Relaxed structures: Na2CdSi

Films of Na2CdSi with (110) faces were cut to different thicknesses. Each has the bulk's composition, and bare surfaces. The in-plane lattice was held at the bulk's, and all atoms relaxed.

The (110) surface of Na2CdSi (F-43m), 4.9 Å film, relaxed in PBE:
8
Lattice="6.9672 0 0 0 4.9265 0 0 0 15.463" pbc="T T F"
Na 0.447 2.463 5.942
Na 4.814 0 6.065
Si 3.234 2.463 6.922
Cd 1.956 0 7.153
Cd 5.44 2.463 8.31
Si 6.717 0 8.541
Na 1.33 2.463 9.398
Na 3.931 0 9.521

The (110) surface of Na2CdSi (F-43m), 7.4 Å film, relaxed in PBE:
12
Lattice="6.9672 0 0 0 4.9265 0 0 0 17.926" pbc="T T F"
Na 4.417 0 5.041
Na 6.887 2.463 6.247
Si 3.575 2.463 6.556
Cd 2.012 0 6.88
Si 0.099 0 8.963
Na 4.086 0 8.963
Na 1.853 2.463 8.963
Cd 5.466 2.463 8.963
Cd 2.012 0 11.046
Si 3.575 2.463 11.37
Na 6.887 2.463 11.679
Na 4.417 0 12.885

The (110) surface of Na2CdSi (F-43m), 9.9 Å film, relaxed in PBE:
16
Lattice="6.9672 0 0 0 4.9265 0 0 0 20.389" pbc="T T F"
Na 0.324 2.463 5.72
Na 4.902 0 5.905
Si 3.323 2.463 6.424
Cd 1.921 0 6.716
Cd 5.366 2.463 8.26
Si 6.768 0 8.512
Na 1.693 2.463 8.848
Na 3.573 0 9.204
Na 0.09 2.463 11.185
Na 5.176 0 11.541
Si 3.284 2.463 11.877
Cd 1.882 0 12.129
Cd 5.405 2.463 13.673
Si 6.807 0 13.965
Na 1.418 2.463 14.484
Na 3.807 0 14.669

The (110) surface of Na2CdSi (F-43m), 12.3 Å film, relaxed in PBE:
20
Lattice="6.9672 0 0 0 4.9265 0 0 0 22.852" pbc="T T F"
Na 3.384 0 4.267
Si 3.031 2.463 6.015
Na 6.655 2.463 6.14
Cd 1.681 0 6.814
Na 4.573 0 7.451
Na 2.16 2.463 8.829
Si 0.115 0 9.005
Cd 5.535 2.463 9.258
Cd 2.301 0 11.426
Na 5.357 0 11.426
Na 0.559 2.463 11.426
Si 3.706 2.463 11.426
Cd 5.535 2.463 13.594
Si 0.115 0 13.847
Na 2.16 2.463 14.023
Na 4.573 0 15.401
Cd 1.681 0 16.038
Na 6.655 2.463 16.711
Si 3.031 2.463 16.837
Na 3.384 0 18.585
